Crystal record: TaNbRu5Ir (Pmm2)

The starting structure is that of TaRu3 (Pm-3m), with 1/2 of the Ta replaced by Nb and 1/6 of the Ru replaced by Ir in one ordered arrangement.

How was it computed?
PBE: plane-wave DFT (Quantum ESPRESSO), gave the structure
PET-OMat-S: machine-learned potential, relaxed for itself
AM05: plane-wave DFT (VASP), relaxed for itself

Computing times, on virtual CPUs of a shared server
Method | k-points | One run
PBE (Quantum ESPRESSO) | 9×9×5 | 3.1 min on 8 CPUs
AM05 (VASP) | 9×9×5 | not given
r2SCAN (VASP) | 9×9×5 | not given
PET-OMat-S | n/a | under 1 s on 1 CPU
One run is the wall time to compute the 8-atom cell from scratch, at fixed geometry with those k-points, plus any analysis of its bands, orbitals and charges, which differs between methods.

The density of states is a broadened average over interpolated bands, and can be 20% or more from the value at the Fermi level itself.

What does the calculation predict?
Property | PBE | PET-OMat-S | AM05
Formation energy (eV/atom) | −0.259 | −0.241 | −0.249
Volume per atom (Å³) | 14.80 | 14.86 | 14.26
Bulk modulus (GPa) | n/a | 262 | n/a
Density of states at E_F (states/eV per atom) | 1.08 | n/a | 1.02

It has no band gap in PBE, and the states at the Fermi level are mainly Ru d.

What is known of its stability?
At 0 K, PET-OMat-S finds no imaginary vibration in a supercell of 32 atoms.

Where are the atoms?
{"space_group": "Pmm2 (No. 25)", "abc_angstrom": [3.897, 3.9, 7.79], "angles": [90, 90, 90], "sites": [["Nb", "1d", 0.5, 0.5, 0.2478], ["Ru", "1c", 0.5, 0, 0.0001], ["Ru", "1a", 0, 0, 0.7507], ["Ru", "1b", 0, 0.5, 0], ["Ru", "1c", 0.5, 0, 0.5], ["Ru", "1a", 0, 0, 0.2495], ["Ta", "1d", 0.5, 0.5, 0.7514], ["Ir", "1b", 0, 0.5, 0.5004]]}